Relaxed structures: SeOH2

Hydrostatic pressure was applied to SeOH2. The atoms and the lattice relaxed at each pressure.

SeOH2 (Pca21), at 1.5 GPa, relaxed in HSE06+D3 (VASP):
{"group": "Pca2_1", "cell": {"a": 4.195, "b": 6.883, "c": 6.53}, "sites": [["H", "4a", 0.1085, 0.1762, 0.7777], ["H", "4a", 0.1119, 0.5078, 0.4656], ["O", "4a", 0.2302, 0.6137, 0.9558], ["Se", "4a", 0.0396, 0.8356, 0.4829]]}

SeOH2 (Pca21), at 1.5 GPa, relaxed in rev-vdW-DF2 (VASP):
{"group": "Pca2_1", "cell": {"a": 4.155, "b": 6.812, "c": 6.368}, "sites": [["H", "4a", 0.0984, 0.184, 0.767], ["H", "4a", 0.1529, 0.5078, 0.4716], ["O", "4a", 0.1904, 0.6194, 0.9605], ["Se", "4a", 0.0445, 0.8414, 0.4829]]}

SeOH2 (Pca21), at 1.5 GPa, relaxed in r2SCAN+D3(BJ) (VASP):
{"group": "Pca2_1", "cell": {"a": 4.175, "b": 6.752, "c": 6.373}, "sites": [["H", "4a", 0.0964, 0.1841, 0.7705], ["H", "4a", 0.1499, 0.5058, 0.4702], ["O", "4a", 0.1972, 0.6172, 0.9587], ["Se", "4a", 0.0457, 0.8379, 0.4826]]}

SeOH2 (Pca21), at 3 GPa, relaxed in HSE06+D3 (VASP):
{"group": "Pca2_1", "cell": {"a": 4.135, "b": 6.764, "c": 6.277}, "sites": [["H", "4a", 0.1133, 0.1833, 0.7724], ["H", "4a", 0.1315, 0.5062, 0.4685], ["O", "4a", 0.2119, 0.6159, 0.9577], ["Se", "4a", 0.0432, 0.8377, 0.4834]]}

SeOH2 (Pca21), at 3 GPa, relaxed in rev-vdW-DF2 (VASP):
{"group": "Pca2_1", "cell": {"a": 4.112, "b": 6.714, "c": 6.181}, "sites": [["H", "4a", 0.1032, 0.1895, 0.7637], ["H", "4a", 0.1642, 0.506, 0.473], ["O", "4a", 0.1795, 0.6204, 0.9611], ["Se", "4a", 0.0451, 0.8426, 0.4842]]}

SeOH2 (Pca21), at 3 GPa, relaxed in r2SCAN+D3(BJ) (VASP):
{"group": "Pca2_1", "cell": {"a": 4.129, "b": 6.653, "c": 6.188}, "sites": [["H", "4a", 0.1022, 0.19, 0.7668], ["H", "4a", 0.161, 0.5043, 0.4722], ["O", "4a", 0.1867, 0.6186, 0.9599], ["Se", "4a", 0.0457, 0.8396, 0.4831]]}

SeOH2 (Pca21), at 4.5 GPa, relaxed in HSE06+D3 (VASP):
{"group": "Pca2_1", "cell": {"a": 4.09, "b": 6.671, "c": 6.113}, "sites": [["H", "4a", 0.1156, 0.1877, 0.7691], ["H", "4a", 0.1451, 0.5047, 0.47], ["O", "4a", 0.199, 0.6173, 0.9587], ["Se", "4a", 0.0454, 0.8392, 0.4842]]}

SeOH2 (Pca21), at 4.5 GPa, relaxed in rev-vdW-DF2 (VASP):
{"group": "Pca2_1", "cell": {"a": 4.078, "b": 6.634, "c": 6.048}, "sites": [["H", "4a", 0.1064, 0.1935, 0.7613], ["H", "4a", 0.1722, 0.5044, 0.4738], ["O", "4a", 0.1715, 0.621, 0.9616], ["Se", "4a", 0.0454, 0.8434, 0.4853]]}

SeOH2 (Pca21), at 4.5 GPa, relaxed in r2SCAN+D3(BJ) (VASP):
{"group": "Pca2_1", "cell": {"a": 4.092, "b": 6.576, "c": 6.056}, "sites": [["H", "4a", 0.1066, 0.1938, 0.7645], ["H", "4a", 0.1679, 0.5031, 0.4731], ["O", "4a", 0.1796, 0.6194, 0.9604], ["Se", "4a", 0.0453, 0.8407, 0.484]]}

SeOH2 (Pca21), at 6 GPa, relaxed in HSE06+D3 (VASP):
{"group": "Pca2_1", "cell": {"a": 4.055, "b": 6.593, "c": 5.989}, "sites": [["H", "4a", 0.1174, 0.1911, 0.7665], ["H", "4a", 0.1546, 0.5034, 0.4711], ["O", "4a", 0.1899, 0.6183, 0.9595], ["Se", "4a", 0.0465, 0.8403, 0.4849]]}

SeOH2 (Pca21), at 6 GPa, relaxed in rev-vdW-DF2 (VASP):
{"group": "Pca2_1", "cell": {"a": 4.05, "b": 6.567, "c": 5.943}, "sites": [["H", "4a", 0.1089, 0.1967, 0.7596], ["H", "4a", 0.1783, 0.5031, 0.4742], ["O", "4a", 0.1653, 0.6214, 0.9618], ["Se", "4a", 0.0455, 0.8441, 0.4864]]}

SeOH2 (Pca21), at 6 GPa, relaxed in r2SCAN+D3(BJ) (VASP):
{"group": "Pca2_1", "cell": {"a": 4.06, "b": 6.514, "c": 5.954}, "sites": [["H", "4a", 0.1103, 0.1967, 0.7627], ["H", "4a", 0.1727, 0.502, 0.4736], ["O", "4a", 0.1743, 0.6199, 0.9608], ["Se", "4a", 0.0447, 0.8416, 0.4849]]}
